Relaxed structures: BaAuSn

In BaAuSn, a fraction x of the Ba atoms was replaced by Sr. Every composition used one cell of 12 atoms with 4 of these sites, and the atoms and the lattice relaxed.

BaAuSn (Cmcm), relaxed in PBEsol (VASP) (doubtful: the k-mesh, or the interpolation on it, may be too coarse):
{"group": "Cmcm", "cell": {"a": 4.699, "b": 8.089, "c": 9.724}, "sites": [["Au", "4c", 0, 0.332, 0.25], ["Ba", "4a", 0, 0, 0], ["Sn", "4c", 0, 0.3334, 0.75]]}

SrAuSn (Cmcm), relaxed in PBEsol (VASP):
{"group": "Cmcm", "cell": {"a": 4.773, "b": 8.273, "c": 8.014}, "sites": [["Au", "4c", 0, 0.3336, 0.25], ["Sn", "4c", 0, 0.3334, 0.75], ["Sr", "4a", 0, 0, 0]]}
